Computed properties of Y2Se2HI (Pmm2)

The starting structure is that of YSeH (P-6m2), with half of the H replaced by I in one ordered arrangement.

How was it computed?
The geometry is from PBEsol (Quantum ESPRESSO, 40 Ry cutoff) under symmetry constraints. Single-point runs followed with G0W0@LDA (ABINIT). Values from the machine-learned potential PET-MAD-S 1.6 follow a separate relaxation.

Computing times, on virtual CPUs of a shared server
Method | k-points | One run
PBEsol (Quantum ESPRESSO) | 7×7×3 | 2.6 min on 2 CPUs
r2SCAN (VASP) | 7×7×3 | not given
HSE06@PBE (GPAW) | 4×4×2 | not given
G0W0@LDA (ABINIT) | 3×3×1 | not given
PET-MAD-S 1.6 | n/a | under 1 s on 1 CPU
One run is the wall time to compute the 6-atom cell from scratch, at fixed geometry with those k-points, plus any analysis of its bands, orbitals and charges, which differs between methods.

The G0W0@LDA k-mesh misses a band edge, which was reached by a step of 0.41 eV along the PBEsol bands. Spin-orbit coupling is left out of the properties listed below, though the crystal holds I. The formation energy's elemental references include the I2 molecule.

Where are the atoms?
{"space_group": "Pmm2 (No. 25)", "abc_angstrom": [3.763, 3.872, 9.575], "angles": [90, 90, 90], "sites": [["H", "1a", 0, 0, 0.6769], ["Se", "1d", 0.5, 0.5, 0.7923], ["Se", "1b", 0, 0.5, 0.4437], ["Y", "1a", 0, 0, 0.8984], ["Y", "1c", 0.5, 0, 0.5496], ["I", "1c", 0.5, 0, 0.1392]]}

What does the calculation predict?
Band gap (eV): PBEsol gives 0.14, G0W0@LDA gives 0.85
Formation energy (eV/atom): PBEsol gives −1.563, PET-MAD-S 1.6 gives −1.735
Volume per atom (Å³): PBEsol gives 23.25, PET-MAD-S 1.6 gives 24.88
Bulk modulus (GPa): PET-MAD-S 1.6 gives 31

The hybrid HSE06@PBE in the program GPAW disagrees on the band gap, giving 1.12 eV.

What is known of its stability?
At 0 K, PET-MAD-S 1.6 finds a vibration that is very soft or unstable.